Relaxed structures: GdTaO4

The amount of Mo in GdTaO4 was varied, by putting it in place of one Ta atom in cells of 48 and 24 atoms. In each cell the atoms and the lattice relaxed.

GdTaO4 (P2/c), spin-polarized, relaxed in HSE06:
{"group": "P2/c", "cell": {"a": 5.168, "b": 5.531, "c": 5.349, "beta": 96.75}, "sites": [["Gd", "2e", 0, 0.2326, 0.75], ["O", "4g", 0.2529, 0.091, 0.1056], ["O", "4g", 0.2732, 0.4357, 0.4956], ["Ta", "2f", 0.5, 0.3109, 0.25]]}

GdTaO4 (P2/c), spin-polarized, relaxed in HISS:
{"group": "P2/c", "cell": {"a": 5.16, "b": 5.504, "c": 5.336, "beta": 96.7}, "sites": [["Gd", "2e", 0, 0.2322, 0.75], ["O", "4g", 0.2535, 0.0906, 0.1057], ["O", "4g", 0.274, 0.4362, 0.4958], ["Ta", "2f", 0.5, 0.3108, 0.25]]}

Mo substituting for Ta in GdTaO4 (P2/c), 12.5% Mo, spin-polarized, relaxed in PBEsol:
{"group": "C2", "cell": {"a": 13.894, "b": 10.945, "c": 10.291, "beta": 130.44}, "sites": [["Gd", "4c", 0.0007, 0.4927, 0.752], ["Gd", "4c", 0.0015, 0.9932, 0.2526], ["Gd", "4c", 0.2497, 0.7584, 0.499], ["Gd", "4c", 0.25, 0.2565, 0.9993], ["Mo", "2a", 0, 0.7223, 0], ["O", "4c", 0.0694, 0.8293, 0.9432], ["O", "4c", 0.0729, 0.3334, 0.449], ["O", "4c", 0.0733, 0.8333, 0.4495], ["O", "4c", 0.0737, 0.3317, 0.9497], ["O", "4c", 0.1172, 0.6562, 0.2317], ["O", "4c", 0.1196, 0.1551, 0.7352], ["O", "4c", 0.1211, 0.6556, 0.7359], ["O", "4c", 0.1215, 0.156, 0.2365], ["O", "4c", 0.1282, 0.0927, 0.0136], ["O", "4c", 0.1287, 0.595, 0.513], ["O", "4c", 0.1307, 0.5937, 0.0145], ["O", "4c", 0.1313, 0.096, 0.5159], ["O", "4c", 0.1761, 0.9171, 0.8005], ["O", "4c", 0.1763, 0.4177, 0.3001], ["O", "4c", 0.1773, 0.9179, 0.3015], ["O", "4c", 0.1785, 0.417, 0.8025], ["Ta", "2a", 0, 0.2202, 0], ["Ta", "2b", 0, 0.2213, 0.5], ["Ta", "2b", 0, 0.7208, 0.5], ["Ta", "4c", 0.2494, 0.5291, 0.248], ["Ta", "4c", 0.2496, 0.5299, 0.7492]]}

Mo substituting for Ta in GdTaO4 (P2/c), 12.5% Mo, spin-polarized, relaxed in r2SCAN:
{"group": "C2", "cell": {"a": 13.996, "b": 11.021, "c": 10.326, "beta": 130.56}, "sites": [["Gd", "4c", 0.0007, 0.4926, 0.752], ["Gd", "4c", 0.0015, 0.9931, 0.2526], ["Gd", "4c", 0.2497, 0.7585, 0.499], ["Gd", "4c", 0.2499, 0.2566, 0.9993], ["Mo", "2a", 0, 0.7229, 0], ["O", "4c", 0.0699, 0.8284, 0.9441], ["O", "4c", 0.0729, 0.3321, 0.4498], ["O", "4c", 0.0733, 0.8318, 0.4503], ["O", "4c", 0.0736, 0.3306, 0.9505], ["O", "4c", 0.1168, 0.6569, 0.231], ["O", "4c", 0.1194, 0.1558, 0.7346], ["O", "4c", 0.1213, 0.6563, 0.7353], ["O", "4c", 0.1217, 0.1568, 0.236], ["O", "4c", 0.1281, 0.0921, 0.0141], ["O", "4c", 0.1286, 0.5941, 0.5135], ["O", "4c", 0.1313, 0.0953, 0.5166], ["O", "4c", 0.1316, 0.593, 0.0153], ["O", "4c", 0.1758, 0.9181, 0.7992], ["O", "4c", 0.1763, 0.4191, 0.2993], ["O", "4c", 0.1771, 0.919, 0.3004], ["O", "4c", 0.1784, 0.4183, 0.8016], ["Ta", "2a", 0, 0.2204, 0], ["Ta", "2b", 0, 0.2216, 0.5], ["Ta", "2b", 0, 0.721, 0.5], ["Ta", "4c", 0.2495, 0.5288, 0.248], ["Ta", "4c", 0.2496, 0.5296, 0.7493]]}

Mo substituting for Ta in GdTaO4 (P2/c), 12.5% Mo, spin-polarized, relaxed in HSE06:
{"group": "C2", "cell": {"a": 13.974, "b": 11.052, "c": 10.329, "beta": 130.57}, "sites": [["Gd", "4c", 0.0007, 0.4919, 0.7521], ["Gd", "4c", 0.0015, 0.9924, 0.2527], ["Gd", "4c", 0.2496, 0.7592, 0.4989], ["Gd", "4c", 0.25, 0.2573, 0.9993], ["Mo", "2a", 0, 0.7217, 0], ["O", "4c", 0.0689, 0.8263, 0.9437], ["O", "4c", 0.0722, 0.3305, 0.4487], ["O", "4c", 0.0724, 0.8302, 0.449], ["O", "4c", 0.0729, 0.3289, 0.9494], ["O", "4c", 0.1183, 0.6575, 0.2311], ["O", "4c", 0.1211, 0.1563, 0.7354], ["O", "4c", 0.1232, 0.657, 0.7361], ["O", "4c", 0.1234, 0.1575, 0.2368], ["O", "4c", 0.1263, 0.0914, 0.0134], ["O", "4c", 0.1268, 0.5934, 0.5127], ["O", "4c", 0.1297, 0.0948, 0.516], ["O", "4c", 0.1297, 0.5927, 0.0143], ["O", "4c", 0.1767, 0.9199, 0.8005], ["O", "4c", 0.1771, 0.4208, 0.3002], ["O", "4c", 0.178, 0.9207, 0.3018], ["O", "4c", 0.1792, 0.4199, 0.8026], ["Ta", "2a", 0, 0.2193, 0], ["Ta", "2b", 0, 0.2205, 0.5], ["Ta", "2b", 0, 0.7199, 0.5], ["Ta", "4c", 0.2493, 0.53, 0.2476], ["Ta", "4c", 0.2496, 0.5307, 0.7493]]}

Mo substituting for Ta in GdTaO4 (P2/c), 12.5% Mo, spin-polarized, relaxed in HISS:
{"group": "C2", "cell": {"a": 13.954, "b": 10.997, "c": 10.312, "beta": 130.63}, "sites": [["Gd", "4c", 0.0007, 0.4917, 0.752], ["Gd", "4c", 0.0014, 0.9921, 0.2524], ["Gd", "4c", 0.2496, 0.7593, 0.4989], ["Gd", "4c", 0.25, 0.7576, 0.0005], ["Mo", "2a", 0, 0.7217, 0], ["O", "4c", 0.0688, 0.8264, 0.9441], ["O", "4c", 0.0722, 0.3307, 0.4491], ["O", "4c", 0.0724, 0.8304, 0.4494], ["O", "4c", 0.0729, 0.3292, 0.9497], ["O", "4c", 0.1183, 0.6574, 0.2307], ["O", "4c", 0.1212, 0.1561, 0.7351], ["O", "4c", 0.1231, 0.6567, 0.7357], ["O", "4c", 0.1234, 0.1572, 0.2364], ["O", "4c", 0.1263, 0.0918, 0.0138], ["O", "4c", 0.1268, 0.5937, 0.5131], ["O", "4c", 0.1296, 0.095, 0.5163], ["O", "4c", 0.1297, 0.593, 0.0146], ["O", "4c", 0.1768, 0.9196, 0.8002], ["O", "4c", 0.1772, 0.4206, 0.3], ["O", "4c", 0.1779, 0.9205, 0.3014], ["O", "4c", 0.1792, 0.4197, 0.8023], ["Ta", "2a", 0, 0.2195, 0], ["Ta", "2b", 0, 0.2206, 0.5], ["Ta", "2b", 0, 0.7201, 0.5], ["Ta", "4c", 0.2493, 0.5299, 0.2477], ["Ta", "4c", 0.2497, 0.5306, 0.7493]]}

Mo substituting for Ta in GdTaO4 (P2/c), 25% Mo, spin-polarized, relaxed in PBEsol:
24
Lattice="4.515 0 5.2723 -5.143 5.4718 0.0109 -5.143 -5.4718 0.0109" pbc="T T T"
O -6.528 -3.075 0.066
O -6.532 2.404 0.068
O -9.056 0.465 0.567
O -3.918 0.466 0.567
Ta -2.74 -3.779 1.333
Gd -5.3 -1.298 1.332
Gd -0.157 -1.281 1.321
Ta -2.717 1.693 1.319
O -6.682 0.466 2.097
O -1.544 0.465 2.097
O -4.072 -3.075 2.598
O -4.068 2.404 2.596
O -1.716 -2.393 2.723
O -1.707 3.068 2.691
O -4.252 -0.495 3.235
O 0.918 -0.463 3.187
Mo -3.043 -1.665 3.968
Gd -5.635 1.298 3.977
Gd -0.45 1.298 3.958
Ta -3.043 3.78 3.968
O -1.833 -0.495 4.701
O 3.283 -0.463 4.727
O 0.765 -2.404 5.234
O 0.774 3.079 5.202

Mo substituting for Ta in GdTaO4 (P2/c), 25% Mo, spin-polarized, relaxed in r2SCAN:
24
Lattice="4.5478 0 5.3201 -5.1605 5.5071 -0.006 -5.1605 -5.5071 -0.006" pbc="T T T"
O -6.55 -3.101 0.058
O -6.558 2.415 0.051
O -9.072 0.475 0.535
O -3.918 0.482 0.554
Ta -2.747 -3.809 1.33
Gd -5.314 -1.307 1.323
Gd -0.153 -1.289 1.329
Ta -2.72 1.698 1.321
O -6.71 0.482 2.091
O -1.556 0.475 2.11
O -4.077 -3.101 2.587
O -4.069 2.415 2.594
O -1.717 -2.402 2.74
O -1.71 3.093 2.707
O -4.25 -0.506 3.235
O 0.942 -0.478 3.207
Mo -3.04 -1.669 3.983
Gd -5.64 1.305 3.983
Gd -0.44 1.305 3.982
Ta -3.04 3.81 3.983
O -1.829 -0.506 4.73
O 3.3 -0.478 4.77
O 0.798 3.105 5.231
O 0.791 -2.414 5.264

Mo substituting for Ta in GdTaO4 (P2/c), 25% Mo, spin-polarized, relaxed in HSE06:
24
Lattice="4.544 0 5.3052 -5.1612 5.5194 -0.0017 -5.1612 -5.5194 -0.0017" pbc="T T T"
O -6.558 -3.113 0.044
O -6.567 2.415 0.039
O -9.078 0.495 0.551
O -3.924 0.5 0.565
Ta -2.748 -3.804 1.332
Gd -5.316 -1.305 1.324
Gd -0.154 -1.283 1.326
Ta -2.722 1.715 1.318
O -6.707 0.5 2.083
O -1.553 0.495 2.097
O -4.073 -3.113 2.604
O -4.064 2.415 2.61
O -1.729 -2.402 2.722
O -1.72 3.107 2.685
O -4.251 -0.532 3.243
O 0.935 -0.495 3.209
Mo -3.044 -1.685 3.977
Gd -5.645 1.303 3.98
Gd -0.442 1.303 3.973
Ta -3.044 3.807 3.977
O -1.836 -0.532 4.71
O 3.3 -0.495 4.748
O 0.803 3.117 5.233
O 0.794 -2.412 5.271

Mo substituting for Ta in GdTaO4 (P2/c), 25% Mo, spin-polarized, relaxed in HISS:
24
Lattice="4.5398 0 5.295 -5.1528 5.4922 -0.0049 -5.1528 -5.4922 -0.0049" pbc="T T T"
O -6.551 -3.094 0.039
O -6.561 2.405 0.034
O -9.059 0.49 0.545
O -3.915 0.495 0.561
Ta -2.742 -3.786 1.328
Gd -5.306 -1.296 1.318
Gd -0.153 -1.276 1.323
Ta -2.717 1.706 1.312
O -6.697 0.495 2.074
O -1.553 0.49 2.091
O -4.061 -3.094 2.597
O -4.051 2.405 2.602
O -1.73 -2.391 2.712
O -1.719 3.089 2.676
O -4.238 -0.529 3.233
O 0.939 -0.489 3.202
Mo -3.036 -1.676 3.965
Gd -5.631 1.293 3.968
Gd -0.441 1.293 3.963
Ta -3.036 3.79 3.965
O -1.835 -0.529 4.697
O 3.295 -0.489 4.738
O 0.81 3.101 5.223
O 0.8 -2.403 5.259
